Relaxed structures: KLiTe

In KLiTe, every Li atom was replaced by Na or Cu. Each began in the structure of KLiTe, and the atoms and the lattice relaxed within its symmetry.

KNaTe (P4/nmm), relaxed in PBEsol (Quantum ESPRESSO):
{"group": "P4/nmm", "origin": 2, "cell": {"a": 4.969, "c": 8.249}, "sites": [["K", "2c", 0.25, 0.25, 0.3503], ["Na", "2a", 0.25, 0.75, 0], ["Te", "2c", 0.25, 0.25, 0.7727]]}

KNaTe (P4/nmm), relaxed in LDA (VASP):
{"group": "P4/nmm", "origin": 2, "cell": {"a": 4.881, "c": 8.109}, "sites": [["K", "2c", 0.25, 0.25, 0.3494], ["Na", "2a", 0.25, 0.75, 0], ["Te", "2c", 0.25, 0.25, 0.7717]]}

KCuTe (P4/nmm), relaxed in PBEsol (Quantum ESPRESSO):
{"group": "P4/nmm", "origin": 2, "cell": {"a": 4.517, "c": 7.669}, "sites": [["Cu", "2a", 0.25, 0.75, 0], ["K", "2c", 0.25, 0.25, 0.3315], ["Te", "2c", 0.25, 0.25, 0.81]]}

KCuTe (P4/nmm), relaxed in LDA (VASP):
{"group": "P4/nmm", "origin": 2, "cell": {"a": 4.458, "c": 7.546}, "sites": [["Cu", "2a", 0.25, 0.75, 0], ["K", "2c", 0.25, 0.25, 0.3325], ["Te", "2c", 0.25, 0.25, 0.8093]]}

KCuTe (P4/nmm), relaxed in r2SCAN (GPAW):
{"group": "P4/nmm", "origin": 2, "cell": {"a": 4.591, "c": 7.715}, "sites": [["Cu", "2a", 0.25, 0.75, 0], ["K", "2c", 0.25, 0.25, 0.3301], ["Te", "2c", 0.25, 0.25, 0.8108]]}
